Relaxed structures from a DFT study of interstitial B in MgO (Fm-3m)

They can include metastable forms and reference structures, such as a clean host or a free molecule. Learned potentials proposed many of the starting structures, and made any amorphous part.

A periodic cell (BMg80O80, charge +1), relaxed in r2SCAN:
161
Lattice="-4.204 8.408 8.408 -8.408 8.408 -4.204 -4.204 -8.408 8.408" pbc="T T T"
O -4.202 4.199 -2.096
O -6.306 6.237 -2.098
Mg -8.448 6.268 -2.102
O -8.492 8.324 -2.091
O -4.215 2.105 -0.001
Mg -2.14 2.101 -0.039
O -10.507 4.21 0
Mg -8.407 4.202 0.002
O -6.308 4.196 0.011
Mg -4.211 4.204 0.003
O -8.403 6.299 0.009
Mg -6.309 6.276 0.023
Mg -8.412 8.403 -0.008
O -10.506 2.104 2.039
Mg -6.308 0.007 2.114
O -4.216 -0.001 2.111
Mg -2.141 -0.039 2.101
Mg -8.386 2.102 2.078
O -6.31 2.105 2.112
Mg -4.221 2.104 2.102
O -2.17 2.103 2.101
Mg -10.509 4.227 2.078
O -8.413 4.199 2.113
Mg -6.309 4.206 2.11
O -4.214 4.211 2.104
O -10.505 6.308 2.107
Mg -8.407 6.307 2.106
O -6.309 6.307 2.105
Mg -10.506 8.41 2.101
O -8.401 8.415 2.098
Mg -6.307 8.39 2.13
O -10.504 10.513 2.097
Mg -8.426 10.512 2.129
Mg -10.503 12.611 2.093
Mg -10.523 2.089 3.968
O -10.502 -0.081 4.125
Mg -6.307 -2.092 4.218
O -4.206 -2.095 4.214
Mg -2.104 -2.1 4.207
Mg -8.418 -0.003 4.204
O -6.313 0.012 4.221
Mg -4.204 0.001 4.212
O -2.107 0.005 4.21
O -8.431 2.106 4.241
Mg -6.28 2.106 4.193
O -4.204 2.104 4.207
Mg -2.128 2.1 4.221
O -10.507 4.183 4.238
Mg -8.404 4.209 4.217
O -6.304 4.203 4.211
Mg -4.2 4.206 4.202
O -12.604 6.305 4.213
Mg -10.507 6.336 4.188
O -8.411 6.311 4.208
Mg -6.302 6.308 4.207
O -4.201 6.302 4.198
Mg -12.602 8.413 4.207
O -10.505 8.419 4.199
Mg -8.406 8.415 4.208
O -6.307 8.404 4.209
O -12.596 10.513 4.212
Mg -10.508 10.513 4.208
O -8.415 10.513 4.208
Mg -12.602 12.612 4.205
O -10.504 12.605 4.198
O -11.033 1.588 5.793
Mg -6.306 -4.201 6.31
O -4.198 -4.196 6.305
Mg -8.389 -2.131 6.309
O -6.306 -2.096 6.316
Mg -4.2 -2.101 6.311
Mg -10.525 -0.239 6.295
O -8.431 0.032 6.313
Mg -6.277 -0.015 6.314
O -4.193 -0.002 6.313
Mg -12.852 2.091 6.294
O -6.228 2.11 6.318
Mg -4.181 2.105 6.312
O -12.58 4.182 6.309
Mg -6.258 4.246 6.312
O -4.187 4.208 6.302
O -8.356 4.256 6.319
Mg -10.468 4.459 6.347
Mg -12.627 6.335 6.306
O -6.289 6.321 6.307
Mg -4.194 6.309 6.3
O -10.502 6.383 6.313
Mg -8.367 6.353 6.311
O -12.612 8.417 6.305
Mg -10.506 8.433 6.308
O -8.404 8.42 6.307
Mg -6.302 8.412 6.304
Mg -12.601 10.512 6.315
O -10.508 10.512 6.309
Mg -8.414 10.512 6.302
O -12.614 12.605 6.309
Mg -10.51 12.593 6.309
Mg -8.148 2.146 6.354
B -10.318 2.277 6.484
O -4.288 -6.296 8.327
O -6.316 -4.196 8.414
Mg -4.209 -4.211 8.406
O -8.416 -2.094 8.405
Mg -6.306 -2.099 8.411
O -10.507 0.031 8.387
Mg -8.404 0.009 8.414
O -6.3 0.004 8.408
O -12.581 2.105 8.385
O -14.704 4.194 8.394
Mg -12.6 4.209 8.411
Mg -8.388 4.224 8.43
O -6.293 4.205 8.412
O -12.604 6.31 8.402
O -8.409 6.317 8.413
Mg -6.304 6.308 8.412
O -4.205 6.293 8.404
Mg -10.506 6.352 8.449
Mg -12.609 8.414 8.405
O -10.509 8.421 8.418
Mg -8.412 8.414 8.412
O -6.321 8.405 8.405
Mg -4.217 8.396 8.398
Mg -14.705 10.51 8.4
O -12.603 10.513 8.407
Mg -10.508 10.512 8.41
O -8.356 2.113 8.462
Mg -6.258 2.106 8.452
O -10.498 4.252 8.457
Mg -10.469 2.143 8.664
Mg -6.336 -4.183 10.506
Mg -8.41 -2.098 10.511
O -6.304 -2.101 10.508
O -8.412 0.003 10.513
Mg -6.303 0.001 10.513
O -6.29 2.103 10.527
O -12.605 4.2 10.513
O -8.411 4.205 10.526
Mg -6.307 4.205 10.518
O -14.705 6.283 10.483
Mg -12.61 6.308 10.512
O -10.512 6.324 10.532
Mg -8.412 6.307 10.522
O -6.33 6.285 10.515
Mg -14.714 8.369 10.474
O -12.608 8.415 10.506
O -10.506 2.108 10.586
Mg -8.37 2.106 10.556
Mg -10.509 4.245 10.558
Mg -6.302 -2.11 12.605
Mg -8.408 -0.006 12.613
O -6.303 -0.007 12.603
Mg -10.518 2.105 12.63
O -8.406 2.104 12.617
Mg -12.61 4.203 12.621
O -10.509 4.216 12.628
Mg -8.405 4.213 12.62
Mg -14.715 6.269 12.573
O -12.609 6.301 12.622
O -8.408 -0.003 14.7
O -10.532 2.106 14.695
Mg -8.444 2.102 14.682

A periodic cell (BMg80O80, charge -1, atomic moments summing to 1.2 μB), relaxed in r2SCAN:
161
Lattice="-4.204 8.408 8.408 -8.408 8.408 -4.204 -4.204 -8.408 8.408" pbc="T T T"
Mg -8.416 6.303 -2.095
O -6.317 6.302 -2.099
O -8.409 8.403 -2.099
O -4.159 2.142 0.007
Mg -2.095 2.109 0.001
Mg -8.409 4.208 0.001
O -6.304 4.212 0
Mg -4.192 4.205 -0.001
Mg -10.507 6.303 0.009
O -8.405 6.304 0.001
Mg -6.305 6.304 -0.006
O -10.505 8.396 0.01
Mg -8.406 8.4 0.004
Mg -6.296 0.01 2.097
O -4.168 -0.001 2.131
Mg -2.096 -0.001 2.111
O -10.517 2.102 2.097
Mg -8.405 2.126 2.124
O -6.302 2.134 2.127
Mg -4.201 2.1 2.104
O -2.096 2.091 2.104
Mg -10.508 4.196 2.096
O -8.403 4.209 2.098
Mg -6.301 4.206 2.103
O -4.207 4.205 2.1
O -10.502 6.298 2.094
Mg -8.394 6.304 2.097
O -6.296 6.305 2.087
Mg -10.51 8.4 2.11
O -8.404 8.397 2.103
Mg -6.306 8.404 2.103
O -10.518 10.483 2.111
Mg -8.416 10.476 2.137
Mg -10.522 12.594 2.115
O -2.107 -4.198 4.207
Mg -6.299 -2.107 4.213
O -4.194 -2.108 4.223
O -10.518 -0.002 4.212
Mg -8.413 0.011 4.21
O -6.311 -0.006 4.211
Mg -4.208 -0.006 4.207
Mg -10.509 2.096 4.197
O -8.409 2.107 4.214
Mg -6.31 2.096 4.204
O -4.223 2.078 4.208
Mg -2.127 2.071 4.211
O -2.187 4.112 4.221
O -10.503 4.175 4.167
Mg -8.403 4.203 4.205
O -6.304 4.201 4.203
Mg -4.227 4.174 4.205
Mg -10.474 6.295 4.172
O -8.359 6.298 4.161
Mg -6.301 6.304 4.193
O -4.234 6.303 4.2
O -10.511 8.396 4.193
Mg -8.421 8.392 4.228
O -6.303 8.405 4.203
Mg -10.52 10.485 4.226
O -8.412 10.478 4.232
O -10.523 12.601 4.226
Mg -12.667 6.246 6.145
O -10.344 6.216 6.142
O -12.697 8.567 6.143
O -12.608 4.155 6.247
Mg -6.311 -4.215 6.305
O -4.206 -4.214 6.296
Mg -8.418 -2.107 6.302
O -6.313 -2.109 6.295
Mg -4.203 -2.109 6.301
Mg -10.513 -0.003 6.304
O -8.418 -0.004 6.298
Mg -6.314 -0.001 6.298
O -4.208 -0.007 6.297
Mg -12.609 2.09 6.291
O -10.509 2.089 6.302
Mg -8.407 2.099 6.304
O -6.308 2.093 6.3
Mg -4.208 2.102 6.303
Mg -10.496 4.205 6.293
O -8.373 4.176 6.303
Mg -6.305 4.192 6.305
O -4.225 4.199 6.307
Mg -8.374 6.296 6.279
O -6.301 6.302 6.308
Mg -4.23 6.299 6.329
O -8.391 8.397 6.316
Mg -6.309 8.408 6.307
Mg -12.62 10.539 6.275
O -10.514 10.518 6.314
Mg -8.424 10.483 6.32
O -12.62 12.619 6.309
Mg -10.514 12.602 6.31
O -8.411 12.607 6.309
Mg -10.597 8.314 6.397
O -11.914 6.996 7.711
O -4.204 -6.326 8.394
O -6.299 -4.202 8.396
Mg -4.197 -4.233 8.379
O -8.421 -2.105 8.386
Mg -6.327 -2.101 8.376
O -4.209 -2.115 8.358
O -10.51 -0.006 8.405
Mg -8.408 -0.003 8.4
O -6.332 -0.002 8.369
Mg -4.209 0.027 8.375
O -12.613 2.064 8.413
Mg -10.496 2.089 8.408
O -8.401 2.084 8.405
Mg -6.305 2.095 8.404
O -4.212 2.138 8.367
Mg -12.646 4.073 8.444
O -10.454 4.154 8.408
Mg -8.383 4.175 8.406
O -6.305 4.201 8.41
Mg -4.21 4.202 8.403
O -8.362 6.294 8.424
Mg -6.306 6.302 8.418
O -4.231 6.303 8.432
Mg -8.375 8.437 8.419
O -6.297 8.407 8.415
Mg -4.207 8.403 8.406
Mg -10.478 10.539 8.416
O -12.623 10.555 8.416
B -12.705 6.21 8.5
Mg -10.351 6.245 8.468
Mg -12.668 8.564 8.461
O -10.347 8.568 8.495
O -6.35 -2.103 10.448
Mg -6.303 -4.207 10.526
Mg -8.413 -2.103 10.488
O -8.416 -0.001 10.503
Mg -6.301 0.01 10.495
O -10.51 2.087 10.514
Mg -8.414 2.102 10.508
O -6.334 2.134 10.504
Mg -10.531 4.198 10.514
O -8.409 4.202 10.518
Mg -6.313 4.204 10.511
Mg -8.385 6.307 10.541
O -6.302 6.303 10.525
Mg -14.718 8.388 10.507
O -12.63 4.11 10.6
O -14.804 6.286 10.597
Mg -12.65 6.266 10.636
O -10.456 6.304 10.558
O -12.614 8.463 10.554
Mg -6.433 -2.14 12.645
Mg -8.419 0.014 12.607
O -6.354 0.055 12.607
Mg -10.519 2.096 12.618
O -8.427 2.112 12.611
Mg -6.334 2.125 12.606
Mg -12.624 4.166 12.641
O -10.515 4.196 12.624
Mg -8.419 4.202 12.611
Mg -14.747 6.297 12.636
O -12.623 6.298 12.642
O -8.421 -0.004 14.714
O -10.509 2.097 14.715
Mg -8.41 2.091 14.708

A periodic cell (BMg80O80, charge -2, atomic moments summing to 0.6 μB), relaxed in r2SCAN:
161
Lattice="-4.204 8.408 8.408 -8.408 8.408 -4.204 -4.204 -8.408 8.408" pbc="T T T"
Mg -8.422 6.302 -2.098
O -6.322 6.304 -2.102
O -8.415 8.398 -2.099
Mg -2.099 2.108 -0.004
O -4.155 2.15 0.003
Mg -8.411 4.205 0.003
O -6.307 4.214 -0.002
Mg -4.192 4.206 -0.004
Mg -10.512 6.303 0.01
O -8.407 6.306 0.001
Mg -6.305 6.303 -0.008
O -10.503 8.398 0.014
Mg -8.41 8.406 0.005
Mg -6.297 0.01 2.11
O -4.158 0 2.147
Mg -2.103 0 2.112
O -10.527 2.11 2.096
Mg -8.404 2.143 2.138
Mg -4.204 2.098 2.102
O -2.103 2.085 2.102
O -6.297 2.153 2.141
Mg -10.51 4.196 2.094
O -8.401 4.215 2.098
Mg -6.296 4.21 2.104
O -4.208 4.205 2.096
O -10.504 6.299 2.094
Mg -8.396 6.306 2.099
O -6.295 6.307 2.084
Mg -10.509 8.402 2.111
O -8.405 8.4 2.1
Mg -6.308 8.407 2.103
O -10.519 10.484 2.109
Mg -8.421 10.492 2.123
Mg -10.518 12.601 2.107
O -10.5 4.164 4.15
O -2.109 -4.194 4.208
Mg -6.306 -2.106 4.205
O -4.192 -2.108 4.229
O -10.531 -0.004 4.216
Mg -8.417 0.021 4.219
O -6.307 -0.002 4.22
Mg -4.208 -0.005 4.209
Mg -10.512 2.094 4.191
O -8.408 2.127 4.231
Mg -6.31 2.103 4.206
O -4.224 2.079 4.21
Mg -2.123 2.082 4.209
O -2.199 4.11 4.222
Mg -8.406 4.21 4.213
O -6.301 4.211 4.203
Mg -4.221 4.185 4.203
Mg -10.484 6.29 4.18
O -8.356 6.301 4.156
Mg -6.3 6.308 4.192
O -4.223 6.307 4.195
O -10.516 8.391 4.185
Mg -8.436 8.393 4.236
O -6.308 8.406 4.2
Mg -10.531 10.48 4.23
O -8.419 10.482 4.226
O -10.527 12.602 4.225
O -10.324 6.162 6.132
O -12.75 8.642 6.061
O -12.608 4.079 6.17
Mg -12.663 6.15 6.198
Mg -6.32 -4.217 6.297
O -4.211 -4.215 6.289
Mg -8.419 -2.108 6.295
O -6.316 -2.11 6.29
Mg -4.206 -2.112 6.303
Mg -10.516 -0.002 6.3
O -8.423 -0.007 6.293
Mg -6.316 0 6.294
O -4.207 -0.009 6.293
Mg -12.614 2.076 6.278
O -10.507 2.076 6.297
Mg -8.405 2.101 6.308
O -6.307 2.094 6.296
Mg -4.208 2.109 6.298
Mg -10.496 4.184 6.291
O -8.359 4.167 6.303
Mg -6.305 4.192 6.304
O -4.232 4.204 6.301
Mg -8.381 6.295 6.284
O -6.304 6.303 6.305
Mg -4.232 6.298 6.318
O -8.39 8.394 6.316
Mg -6.316 8.409 6.303
Mg -12.632 10.549 6.281
O -10.522 10.527 6.319
Mg -8.439 10.475 6.319
O -12.625 12.625 6.312
Mg -10.517 12.602 6.306
O -8.418 12.61 6.301
Mg -10.687 8.294 6.434
O -11.887 7.159 7.585
O -6.348 -0.006 8.344
O -4.213 2.163 8.342
O -4.211 -6.347 8.37
O -6.307 -4.207 8.38
Mg -4.199 -4.246 8.36
O -8.428 -2.106 8.377
Mg -6.32 -2.102 8.38
O -4.208 -2.127 8.364
O -10.515 -0.008 8.401
Mg -8.407 -0.003 8.398
Mg -4.218 0.019 8.361
O -12.613 2.073 8.404
Mg -10.497 2.087 8.406
O -8.395 2.077 8.403
Mg -6.299 2.09 8.406
Mg -12.632 4.125 8.394
O -10.418 4.117 8.407
Mg -8.387 4.178 8.404
O -6.31 4.206 8.409
Mg -4.213 4.206 8.396
Mg -10.412 6.243 8.437
B -12.649 6.266 8.437
O -8.375 6.294 8.421
Mg -6.316 6.301 8.415
O -4.242 6.303 8.435
Mg -8.378 8.431 8.42
O -6.303 8.403 8.414
Mg -4.214 8.398 8.398
O -12.627 10.549 8.428
Mg -10.488 10.532 8.423
O -10.31 8.589 8.548
Mg -12.706 8.514 8.567
O -6.366 -2.103 10.429
Mg -6.299 -4.208 10.525
Mg -8.404 -2.101 10.489
O -8.423 0.001 10.496
Mg -6.289 0.01 10.493
O -10.517 2.085 10.514
Mg -8.418 2.106 10.505
O -6.353 2.158 10.502
Mg -10.539 4.211 10.498
O -8.409 4.205 10.52
Mg -6.322 4.209 10.509
Mg -8.399 6.309 10.532
O -6.307 6.305 10.526
Mg -14.722 8.385 10.509
O -12.634 4.125 10.584
O -14.829 6.28 10.611
Mg -12.656 6.31 10.578
O -10.44 6.304 10.574
O -12.615 8.533 10.625
Mg -6.371 -2.13 12.649
Mg -8.419 0.013 12.602
O -6.388 0.086 12.605
Mg -10.528 2.099 12.612
O -8.44 2.119 12.609
Mg -6.335 2.126 12.601
Mg -12.631 4.178 12.623
O -10.524 4.197 12.621
Mg -8.428 4.203 12.606
Mg -14.746 6.296 12.629
O -12.628 6.306 12.63
O -8.431 -0.008 14.71
O -10.517 2.096 14.708
Mg -8.415 2.085 14.698

A periodic cell (BMg80O80, atomic moments summing to 0.6 μB), relaxed in r2SCAN:
161
Lattice="-4.204 8.408 8.408 -8.408 8.408 -4.204 -4.204 -8.408 8.408" pbc="T T T"
O -4.203 4.199 -2.095
Mg -8.417 6.304 -2.095
O -6.317 6.303 -2.094
O -8.409 8.401 -2.102
O -4.171 2.129 0.003
Mg -2.094 2.106 -0.002
Mg -8.409 4.214 -0.001
O -6.302 4.211 -0.001
Mg -4.196 4.204 -0.001
Mg -10.508 6.302 0.007
O -8.408 6.304 0.001
Mg -6.308 6.305 -0.004
Mg -8.409 8.393 0.003
Mg -6.298 0.008 2.104
O -4.185 -0.002 2.116
Mg -2.098 -0.004 2.105
O -10.51 2.096 2.092
Mg -8.407 2.126 2.125
O -6.306 2.119 2.112
Mg -4.205 2.098 2.102
O -2.099 2.089 2.101
Mg -10.509 4.199 2.094
O -8.408 4.207 2.1
Mg -6.308 4.205 2.101
O -4.212 4.203 2.098
O -10.503 6.301 2.095
Mg -8.398 6.304 2.096
O -6.302 6.303 2.089
Mg -10.512 8.401 2.104
O -8.405 8.398 2.103
Mg -6.305 8.404 2.101
O -10.519 10.489 2.108
Mg -8.415 10.474 2.135
Mg -10.527 12.594 2.117
O -2.107 -4.201 4.203
Mg -6.289 -2.106 4.226
O -4.198 -2.107 4.217
O -10.513 -0.002 4.213
Mg -8.414 0.02 4.226
O -6.317 -0.009 4.21
Mg -4.213 -0.008 4.207
O -2.105 -0.014 4.208
Mg -10.511 2.099 4.201
O -8.414 2.108 4.215
Mg -6.317 2.093 4.207
O -4.234 2.073 4.205
Mg -2.145 2.056 4.21
O -2.201 4.103 4.213
O -10.509 4.189 4.183
Mg -8.408 4.203 4.206
O -6.316 4.196 4.205
Mg -4.249 4.159 4.205
Mg -10.472 6.302 4.173
O -8.373 6.301 4.172
Mg -6.31 6.302 4.192
O -4.252 6.294 4.199
O -10.505 8.406 4.188
Mg -8.407 8.4 4.212
O -6.302 8.407 4.199
Mg -10.515 10.501 4.211
O -8.407 10.488 4.223
O -10.518 12.607 4.219
Mg -12.651 6.264 6.098
O -10.384 6.273 6.19
O -12.642 8.528 6.191
Mg -6.306 -4.212 6.305
O -4.204 -4.215 6.295
Mg -8.416 -2.104 6.316
O -6.31 -2.106 6.303
Mg -4.201 -2.107 6.296
Mg -10.514 -0.002 6.311
O -8.417 0.003 6.311
Mg -6.313 0.001 6.304
O -4.21 -0.004 6.299
Mg -12.613 2.082 6.287
O -10.516 2.101 6.312
Mg -8.414 2.105 6.311
O -6.316 2.097 6.306
Mg -4.214 2.1 6.304
O -12.618 4.183 6.282
Mg -10.508 4.218 6.3
O -8.396 4.192 6.313
Mg -6.312 4.195 6.31
O -4.226 4.199 6.307
Mg -8.375 6.305 6.273
O -6.305 6.303 6.306
Mg -4.235 6.299 6.332
Mg -10.529 8.384 6.314
O -8.39 8.408 6.307
Mg -6.304 8.41 6.302
Mg -12.614 10.542 6.27
O -10.505 10.521 6.306
Mg -8.408 10.499 6.312
O -12.617 12.618 6.305
Mg -10.512 12.608 6.309
O -12.056 6.854 7.785
O -4.207 -2.111 8.348
O -4.201 -6.319 8.398
O -6.298 -4.202 8.402
Mg -4.199 -4.233 8.376
O -8.415 -2.104 8.397
Mg -6.329 -2.101 8.377
O -10.509 -0.004 8.409
Mg -8.409 0.001 8.408
O -6.32 -0.001 8.389
Mg -4.205 0.033 8.377
O -12.622 2.049 8.411
Mg -10.506 2.092 8.41
O -8.415 2.102 8.411
Mg -6.309 2.101 8.406
O -4.21 2.131 8.377
Mg -12.697 4.015 8.429
O -10.534 4.222 8.412
Mg -8.394 4.189 8.411
O -6.309 4.201 8.412
Mg -4.212 4.203 8.404
Mg -10.312 6.327 8.43
O -8.354 6.305 8.418
Mg -6.301 6.305 8.416
O -4.226 6.304 8.427
O -14.695 8.384 8.407
Mg -8.372 8.443 8.411
O -6.296 8.411 8.408
Mg -4.205 8.404 8.405
O -10.402 8.514 8.444
Mg -12.587 8.604 8.422
Mg -10.472 10.543 8.409
O -12.612 10.565 8.409
B -12.75 6.171 8.616
Mg -6.317 -4.219 10.514
Mg -8.423 -2.105 10.485
O -6.324 -2.11 10.483
O -8.406 -0.004 10.51
Mg -6.29 0.002 10.502
O -10.511 2.094 10.508
Mg -8.412 2.102 10.509
O -6.321 2.116 10.512
Mg -10.531 4.206 10.511
O -8.414 4.205 10.51
Mg -6.311 4.204 10.511
O -10.476 6.309 10.539
Mg -8.385 6.307 10.539
O -6.304 6.303 10.522
Mg -14.709 8.387 10.507
O -12.609 8.443 10.536
O -12.627 4.129 10.576
O -14.788 6.291 10.575
Mg -12.637 6.281 10.727
Mg -6.494 -2.189 12.628
Mg -8.416 0.005 12.607
Mg -10.511 2.096 12.613
O -8.409 2.097 12.608
Mg -6.32 2.117 12.607
Mg -12.62 4.164 12.646
O -10.514 4.199 12.619
Mg -8.414 4.199 12.61
Mg -14.753 6.3 12.645
O -12.621 6.3 12.674
O -8.411 -0.006 14.707
O -10.503 2.1 14.712
Mg -8.405 2.091 14.706

A periodic cell (BMg80O80, charge +2, atomic moments summing to 0.7 μB), relaxed in r2SCAN:
161
Lattice="-4.204 8.408 8.408 -8.408 8.408 -4.204 -4.204 -8.408 8.408" pbc="T T T"
O -4.205 4.202 -2.09
Mg -8.4 6.306 -2.103
O -6.307 6.312 -2.09
O -8.395 8.4 -2.119
O -4.206 2.097 -0.005
Mg -2.097 2.095 -0.014
O -10.501 4.211 -0.002
Mg -8.407 4.219 -0.002
O -6.308 4.214 -0.002
Mg -4.211 4.204 -0.001
Mg -10.489 6.308 0.007
O -8.405 6.311 0
Mg -6.316 6.311 0.006
O -10.503 8.405 -0.004
Mg -8.409 8.395 -0.003
O -4.158 0.027 2.097
Mg -2.079 0.002 2.089
Mg -6.154 0.154 2.067
O -10.512 2.122 2.099
O -6.281 2.147 2.101
Mg -4.173 2.134 2.09
O -2.09 2.096 2.084
Mg -8.401 2.174 2.108
Mg -10.507 4.218 2.101
O -8.407 4.223 2.107
Mg -6.308 4.224 2.097
O -4.21 4.215 2.09
O -10.504 6.311 2.114
Mg -8.412 6.311 2.107
O -6.317 6.316 2.104
Mg -10.515 8.395 2.106
O -8.414 8.405 2.107
Mg -6.316 8.414 2.106
O -10.526 10.48 2.098
Mg -8.432 10.451 2.084
Mg -10.653 12.471 2.095
O -4.16 -2.099 4.23
O -10.485 -0.022 4.176
O -6.346 -0.034 4.169
Mg -4.179 0.001 4.208
Mg -10.519 2.134 4.2
Mg -6.31 2.13 4.21
O -4.223 2.086 4.202
Mg -2.123 2.072 4.179
O -8.412 2.15 4.234
O -10.515 4.218 4.207
Mg -8.413 4.227 4.213
O -6.316 4.214 4.205
Mg -4.238 4.186 4.18
O -2.15 4.16 4.16
O -12.608 6.308 4.21
Mg -10.508 6.311 4.213
O -8.419 6.315 4.219
Mg -6.328 6.313 4.198
O -4.236 6.308 4.192
Mg -12.614 8.409 4.214
O -10.518 8.407 4.217
Mg -8.417 8.41 4.209
O -6.316 8.422 4.203
O -12.611 10.507 4.208
Mg -10.517 10.496 4.218
O -8.42 10.552 4.169
O -10.503 12.62 4.18
O -12.566 14.708 4.158
Mg -6.156 -2.133 4.355
Mg -8.444 0.155 4.357
Mg -6.306 -4.216 6.329
O -4.208 -4.201 6.299
O -6.283 -2.1 6.349
Mg -4.169 -2.102 6.342
Mg -10.52 0.003 6.334
Mg -6.306 0.007 6.339
O -4.215 -0.006 6.306
Mg -12.612 2.07 6.266
O -10.517 2.106 6.307
Mg -8.415 2.143 6.347
O -6.318 2.098 6.308
Mg -4.241 2.069 6.308
O -12.618 4.197 6.278
Mg -10.505 4.21 6.297
O -8.417 4.221 6.323
Mg -6.322 4.205 6.307
O -4.235 4.193 6.299
Mg -12.63 6.291 6.253
Mg -8.407 6.314 6.312
O -6.312 6.311 6.301
Mg -4.265 6.289 6.28
Mg -10.518 8.405 6.318
O -8.417 8.414 6.306
Mg -6.307 8.412 6.296
Mg -12.613 10.518 6.31
O -10.514 10.509 6.308
Mg -8.412 10.511 6.307
O -12.604 12.619 6.298
Mg -10.514 12.615 6.319
Mg -8.405 -2.091 6.371
O -8.411 0.034 6.353
O -10.548 6.306 6.354
O -12.618 8.376 6.352
Mg -12.621 4.065 8.269
O -4.195 -6.316 8.388
O -6.309 -4.21 8.405
Mg -4.206 -4.21 8.393
O -8.411 -2.092 8.417
Mg -6.307 -2.1 8.412
O -10.514 0.008 8.422
Mg -8.411 0.017 8.429
O -6.303 0.008 8.422
O -12.619 2.075 8.397
Mg -10.505 2.095 8.413
O -8.414 2.122 8.427
Mg -6.306 2.108 8.419
O -10.537 4.217 8.42
Mg -8.392 4.214 8.416
O -6.3 4.209 8.406
Mg -4.214 4.201 8.417
Mg -10.454 6.297 8.434
O -8.391 6.315 8.408
Mg -6.294 6.308 8.399
O -14.706 8.39 8.416
O -10.535 8.386 8.432
Mg -8.377 8.412 8.392
O -6.286 8.404 8.389
Mg -12.626 8.468 8.432
O -12.609 10.53 8.406
Mg -10.509 10.54 8.396
O -12.793 6.129 8.535
B -13.235 5.686 9.892
O -12.795 4.329 10.332
O -14.591 6.129 10.332
Mg -6.326 -4.222 10.479
Mg -8.446 -2.096 10.481
O -6.316 -2.101 10.486
O -8.415 0.012 10.519
Mg -6.309 0.018 10.504
O -10.551 2.149 10.509
Mg -8.405 2.113 10.514
O -6.3 2.105 10.518
Mg -10.455 4.232 10.498
O -8.39 4.21 10.514
Mg -6.292 4.207 10.51
O -10.352 6.335 10.535
Mg -8.337 6.319 10.518
O -6.28 6.311 10.5
Mg -14.691 8.468 10.493
O -12.588 8.57 10.534
Mg -12.069 6.855 11.053
Mg -6.449 -2.105 12.474
Mg -8.425 0.018 12.607
Mg -10.521 2.115 12.605
O -8.413 2.11 12.608
Mg -6.304 2.124 12.608
O -10.537 4.231 12.587
Mg -8.378 4.199 12.613
Mg -16.803 8.398 12.592
Mg -12.629 4.229 12.666
Mg -14.69 6.295 12.663
O -12.588 6.334 12.769
O -8.366 -0.033 14.698
O -10.51 2.101 14.701
Mg -8.406 2.107 14.704

A periodic cell (BMg39O39, atomic moments summing to 0.6 μB), relaxed in r2SCAN:
79
Lattice="-6.306 4.204 6.306 -6.306 -6.306 4.204 6.306 4.204 6.306" pbc="T T T"
O -2.113 -2.087 2.107
Mg -2.109 0.009 2.1
O -0.041 0.043 2.089
Mg -4.189 -4.197 4.227
O -4.207 -2.101 4.197
Mg -2.108 -2.118 4.2
Mg -4.217 -0.008 4.193
O -2.102 -0.015 4.184
Mg 0.004 -0.007 4.195
O -4.163 2.056 4.204
Mg -2.105 2.091 4.201
O -0.023 2.093 4.205
Mg 2.056 2.081 4.211
Mg -2.096 -0.038 6.18
Mg -6.312 -4.189 6.308
O -4.221 -4.194 6.313
O -6.321 -2.095 6.31
Mg -4.223 -2.092 6.308
O -2.125 -2.143 6.282
Mg -6.346 0.001 6.279
O -4.267 -0.008 6.258
O 0.04 0.007 6.276
O -6.331 2.085 6.313
Mg -4.213 2.093 6.33
O -2.105 2.108 6.3
Mg -0.011 2.098 6.314
O 2.1 2.107 6.31
O 4.187 4.196 6.309
O -1.484 -0.584 8.315
Mg -2.169 -2.313 8.405
O -8.411 -2.113 8.406
Mg -6.341 -2.13 8.41
O -4.258 -2.141 8.409
Mg -8.415 0.003 8.41
O -6.392 0.002 8.415
Mg -4.47 0.031 8.398
Mg 0.244 0.059 8.413
B -2.421 0.277 8.414
O 0.032 2.133 8.406
Mg 2.126 2.141 8.406
Mg -6.355 2.159 8.406
O -4.337 2.224 8.409
Mg -2.14 2.341 8.441
Mg -4.262 4.245 8.401
Mg 0.018 4.224 8.402
O 2.106 4.216 8.404
O -2.112 4.27 8.403
O -10.494 -2.088 10.517
Mg -8.415 -2.083 10.491
O -6.323 -2.097 10.509
Mg -4.217 -2.086 10.501
O -8.418 0.001 10.51
Mg -6.342 0.014 10.545
O -4.246 0.007 10.534
O 0.022 0.018 10.519
O -6.33 2.105 10.521
Mg -4.221 2.107 10.492
Mg -0.009 2.11 10.505
O -4.215 4.218 10.503
Mg -2.118 4.229 10.531
O -0.014 4.203 10.495
O -2.121 6.258 10.519
Mg 0.039 6.271 10.518
Mg -2.092 0.019 10.63
O -2.106 2.165 10.563
Mg -8.417 -0.005 12.601
O -6.316 -0.013 12.616
Mg -4.222 0.011 12.622
O -2.11 0.011 12.627
O -4.189 2.104 12.606
Mg -2.11 2.125 12.623
Mg -4.188 4.199 12.585
O -2.112 4.218 12.62
Mg -2.109 6.299 12.634
Mg -6.296 2.098 12.662
O -6.143 1.94 14.721
Mg -4.168 2.053 14.72
O -4.132 4.215 14.713
Mg -6.304 2.1 16.765
